Relaxed structures: RbLi2InBr5Cl

Hydrostatic pressure was applied to RbLi2InBr5Cl. The atoms and the lattice relaxed at each pressure.

RbLi2InBr5Cl (P1), relaxed in r2SCAN+rVV10 (our DFT code):
10
Lattice="-6.6777 -0.0015 0.1034 3.3374 -5.8048 0.0568 3.2126 1.7821 7.9194" pbc="T T T"
Rb -3.245 -5.654 0.205
Br 1.077 -2.107 2.449
Br -2.358 -0.174 2.464
Cl -2.325 -3.949 2.768
Li -0.132 -3.97 3.98
In 3.271 -2.037 3.986
Li -0.054 -0.042 4.021
Br 2.17 -0.107 5.482
Br 2.198 -3.919 5.553
Br -1.178 -1.955 5.558

RbLi2InBr5Cl (P1), relaxed in WC (SIESTA):
10
Lattice="-6.6109 -0.0025 0.103 3.3031 -5.7484 0.0577 3.1816 1.7649 7.9455" pbc="T T T"
Rb -3.21 -5.595 0.204
Br 1.036 -2.077 2.461
Br -2.323 -0.147 2.474
Cl -2.294 -3.94 2.768
Li -0.123 -3.934 4.027
In 3.238 -2.015 4.007
Li -0.052 -0.051 3.987
Br 2.132 -0.081 5.511
Br 2.159 -3.911 5.571
Br -1.132 -1.935 5.578

RbLi2InBr5Cl (P1), at 1 GPa, relaxed in r2SCAN (our DFT code):
10
Lattice="-6.6348 -0.0029 0.1092 3.3147 -5.7779 0.0544 3.1833 1.7715 7.7807" pbc="T T T"
Rb -3.225 -5.627 0.208
Br 1.057 -2.118 2.375
Br -2.361 -0.168 2.392
Cl -2.298 -3.93 2.711
Li -0.128 -3.954 3.923
In 3.243 -2.026 3.913
Li -0.062 -0.044 3.948
Br 2.138 -0.113 5.414
Br 2.188 -3.91 5.484
Br -1.171 -1.93 5.491

RbLi2InBr5Cl (P1), at 1 GPa, relaxed in PBEsol (our DFT code):
10
Lattice="-6.5518 -0.0028 0.1033 3.2732 -5.7028 0.0526 3.1497 1.7541 7.7408" pbc="T T T"
Rb -3.183 -5.554 0.2
Br 1.028 -2.082 2.365
Br -2.324 -0.143 2.377
Cl -2.257 -3.888 2.681
Li -0.122 -3.901 3.925
In 3.206 -1.996 3.896
Li -0.055 -0.047 3.891
Br 2.102 -0.095 5.393
Br 2.156 -3.878 5.451
Br -1.134 -1.901 5.46

RbLi2InBr5Cl (P1), at 1 GPa, relaxed in r2SCAN+rVV10 (our DFT code):
10
Lattice="-6.5766 -0.0068 0.1138 3.2821 -5.7353 0.0543 3.1492 1.7559 7.6682" pbc="T T T"
Rb -3.198 -5.584 0.213
Br 1.032 -2.12 2.316
Br -2.356 -0.163 2.331
Cl -2.266 -3.906 2.667
Li -0.124 -3.93 3.889
In 3.208 -2.01 3.856
Li -0.068 -0.051 3.874
Br 2.17 -3.895 5.428
Br -1.158 -1.902 5.439
Br 2.101 -0.115 5.361

RbLi2InBr5Cl (P1), at 1 GPa, relaxed in WC (SIESTA):
10
Lattice="-6.5097 -0.0066 0.1123 3.2488 -5.6722 0.0535 3.1198 1.7398 7.7327" pbc="T T T"
Rb -3.16 -5.519 0.208
Br 0.991 -2.087 2.347
Br -2.325 -0.13 2.356
Cl -2.233 -3.889 2.678
Li -0.062 -0.058 3.849
In 3.175 -1.984 3.895
Li -0.118 -3.886 3.962
Br 2.063 -0.086 5.411
Br 2.14 -3.882 5.469
Br -1.111 -1.877 5.477

RbLi2InBr5Cl (P1), at 2 GPa, relaxed in r2SCAN (our DFT code):
10
Lattice="-6.5477 -0.0078 0.1199 3.2667 -5.7197 0.0513 3.127 1.7503 7.574" pbc="T T T"
Rb -3.184 -5.569 0.216
Br 1.018 -2.13 2.267
Br -2.361 -0.16 2.283
Cl -2.249 -3.894 2.631
In 3.187 -2.003 3.805
Li -0.075 -0.051 3.826
Li -0.122 -3.921 3.851
Br 2.078 -0.119 5.313
Br 2.164 -3.889 5.38
Br -1.155 -1.885 5.392

RbLi2InBr5Cl (P1), at 2 GPa, relaxed in PBEsol (our DFT code):
10
Lattice="-6.4642 -0.0081 0.1114 3.2248 -5.6408 0.0504 3.0965 1.7326 7.5439" pbc="T T T"
Rb -3.142 -5.492 0.205
Br 0.99 -2.093 2.26
Br -2.323 -0.133 2.271
Cl -2.206 -3.849 2.603
In 3.15 -1.971 3.793
Li -0.065 -0.054 3.771
Li -0.116 -3.865 3.86
Br 2.043 -0.101 5.299
Br 2.135 -3.855 5.354
Br -1.117 -1.855 5.365

RbLi2InBr5Cl (P1), at 2 GPa, relaxed in r2SCAN+rVV10 (our DFT code):
10
Lattice="-6.4977 -0.0124 0.1254 3.2376 -5.6844 0.0506 3.0961 1.7377 7.4714" pbc="T T T"
Rb -3.162 -5.534 0.221
Br 0.994 -2.135 2.213
Br -2.36 -0.157 2.228
Cl -2.223 -3.874 2.594
Li -0.12 -3.902 3.822
In 3.154 -1.989 3.753
Li -0.081 -0.057 3.758
Br 2.149 -3.876 5.329
Br -1.146 -1.86 5.343
Br 2.045 -0.122 5.265

RbLi2InBr5Cl (P1), at 2 GPa, relaxed in WC (SIESTA):
10
Lattice="-6.4298 -0.0131 0.124 3.2031 -5.6189 0.0514 3.0669 1.7195 7.5449" pbc="T T T"
Rb -3.122 -5.465 0.218
Br 0.951 -2.106 2.247
Br -2.331 -0.125 2.255
Cl -2.187 -3.856 2.611
Li -0.077 -0.065 3.734
In 3.12 -1.963 3.795
Li -0.115 -3.858 3.906
Br 2.007 -0.095 5.32
Br 2.123 -3.862 5.379
Br -1.101 -1.835 5.389

RbLi2InBr5Cl (P1), at 4 GPa, relaxed in r2SCAN (our DFT code):
10
Lattice="-6.4164 -0.0185 0.1447 3.1914 -5.6418 0.0413 3.0329 1.724 7.2505" pbc="T T T"
Rb -3.126 -5.494 0.232
Br 0.951 -2.16 2.098
Br -2.372 -0.153 2.116
Cl -2.182 -3.843 2.519
In 3.093 -1.97 3.632
Li -0.103 -0.057 3.638
Li -0.116 -3.881 3.742
Br 2.127 -3.858 5.216
Br -1.139 -1.815 5.235
Br 1.986 -0.133 5.151

RbLi2InBr5Cl (P1), at 4 GPa, relaxed in PBEsol (our DFT code):
10
Lattice="-6.3346 -0.0196 0.1308 3.1496 -5.5565 0.0429 3.01 1.7054 7.2347" pbc="T T T"
Rb -3.085 -5.407 0.218
Br 0.927 -2.12 2.096
Br -2.332 -0.126 2.106
Cl -2.136 -3.796 2.494
In 3.059 -1.935 3.627
Li -0.088 -0.062 3.588
Li -0.11 -3.82 3.759
Br 1.954 -0.114 5.149
Br 2.105 -3.821 5.198
Br -1.099 -1.785 5.21

RbLi2InBr5Cl (P1), at 4 GPa, relaxed in r2SCAN+rVV10 (our DFT code):
10
Lattice="-6.3723 -0.022 0.1601 3.1661 -5.6238 0.0319 2.9933 1.7211 7.1494" pbc="T T T"
Rb -3.106 -5.477 0.239
Br 0.923 -2.174 2.044
Br -2.382 -0.152 2.065
Cl -2.168 -3.829 2.489
In 3.057 -1.959 3.574
Li -0.118 -0.054 3.578
Li -0.117 -3.873 3.71
Br 1.954 -0.137 5.099
Br 2.114 -3.849 5.166
Br -1.135 -1.791 5.184

RbLi2InBr5Cl (P1), at 4 GPa, relaxed in WC (SIESTA):
10
Lattice="-6.3119 -0.0251 0.1457 3.1333 -5.5469 0.0406 2.9841 1.6996 7.2417" pbc="T T T"
Rb -3.064 -5.386 0.23
Br 0.887 -2.139 2.082
Br -2.348 -0.122 2.089
Cl -2.123 -3.809 2.512
In 3.029 -1.927 3.626
Li -0.101 -0.07 3.558
Li -0.111 -3.822 3.809
Br 2.1 -3.831 5.223
Br -1.091 -1.77 5.232
Br 1.925 -0.11 5.176
